Relaxed structures: HfSn3O8

In HfSn3O8, every O atom was replaced by S or Se. Each began in the structure of HfSn3O8, and the atoms and the lattice relaxed within its symmetry.

HfSn3S8 (I-42m), unstable to distortion according to a learned potential, relaxed in r2SCAN (VASP):
{"group": "I-42m", "cell": {"a": 6.09, "c": 14.093}, "sites": [["Hf", "2a", 0, 0, 0], ["S", "8i", 0.2047, 0.2047, 0.1626], ["S", "8i", 0.2426, 0.2426, 0.4142], ["Sn", "2b", 0, 0, 0.5], ["Sn", "4d", 0, 0.5, 0.25]]}

HfSn3S8 (I-42m), unstable to distortion according to a learned potential, relaxed in PBEsol (VASP):
{"group": "I-42m", "cell": {"a": 6.073, "c": 13.754}, "sites": [["Hf", "2a", 0, 0, 0], ["S", "8i", 0.2022, 0.2022, 0.159], ["S", "8i", 0.2431, 0.2431, 0.4104], ["Sn", "2b", 0, 0, 0.5], ["Sn", "4d", 0, 0.5, 0.25]]}

HfSn3Se8 (I-42m), relaxed in r2SCAN (VASP):
{"group": "I-42m", "cell": {"a": 6.402, "c": 15.09}, "sites": [["Hf", "2a", 0, 0, 0], ["Se", "8i", 0.2073, 0.2073, 0.1607], ["Se", "8i", 0.2453, 0.2453, 0.4138], ["Sn", "2b", 0, 0, 0.5], ["Sn", "4d", 0, 0.5, 0.25]]}
